RbMgZnBO3Br2 (R3)

RbMgZnBO3Br2 was derived from KZn2BO3Br2 (R32) by replacing 50% of the Zn by Mg in an ordered pattern, then replacing K by Rb.

How was it computed?
Our DFT code relaxed the cell in HSE06, with our DFT code's soft PAW datasets, plane waves to 420 eV, Gaussian smearing of 0.02 eV. A copy was also relaxed with r2SCAN (our DFT code) and LDA+U (VASP; U = 5 eV on Zn d).

Computing times, on virtual CPUs of a shared AMD EPYC server
Method | k-points | One run
HSE06 (our DFT code) | 6×6×6 | 58 s on 6 CPUs
r2SCAN (our DFT code) | 6×6×6 | 68 s on 1 CPU
LDA+U (VASP) | 6×6×6 | not given
r2SCAN (our DFT code, second run) | 6×6×6 | 53 s on 1 CPU
mBEEF (VASP) | 6×6×6 | not given
PBE0 (our DFT code) | 3×3×3 | 58 s on 1 CPU
One run is the wall time to compute the 9-atom cell from scratch, at fixed geometry with those k-points, plus any analysis of its bands, orbitals and charges, which differs between methods. Semilocal runs correct the energies, forces and stresses of PBE0 (our DFT code) for a coarse k-mesh, and a single run's time leaves them out.

The formation energy's elemental references include the Br2 molecule.

Where are the atoms?
Trigonal, R3 (No. 146, hexagonal axes), with a = 4.991 Å, c = 30.176 Å
B 3a (0, 0, 0.5007)
O 9b (0.0573, 0.6651, 0.1670)
Rb 3a (0, 0, 0.9992)
Mg 3a (0, 0, 0.8107)
Zn 3a (0, 0, 0.1906)
Br 3a (0, 0, 0.7271), 3a (0, 0, 0.2707)

Rb has 6 Br at 3.42 to 3.43 Å; Mg has 1 Br at 2.52 and 3 O at 1.95 Å; Zn has 1 Br at 2.42 and 3 O at 1.96 Å.

What does the calculation predict?
Property | HSE06 | r2SCAN | LDA+U
Band gap (eV) | 5.50 | 4.80 | 4.16
Formation energy (eV/atom) | −2.155 | −2.240 | n/a
Volume per atom (Å³) | 24.11 | 23.83 | 22.10
Harmonic-mean electron mass (m_e) | n/a | 0.450 | 0.415
Harmonic-mean hole mass (m_e) | n/a | n/a | 1.84

In HSE06 the gap is nearly direct. mBEEF in the program VASP disagrees on the harmonic-mean hole mass, giving 3.16 m_e.

What is known of its stability?
At 0 K, HSE06 finds no imaginary vibration at the zone centre.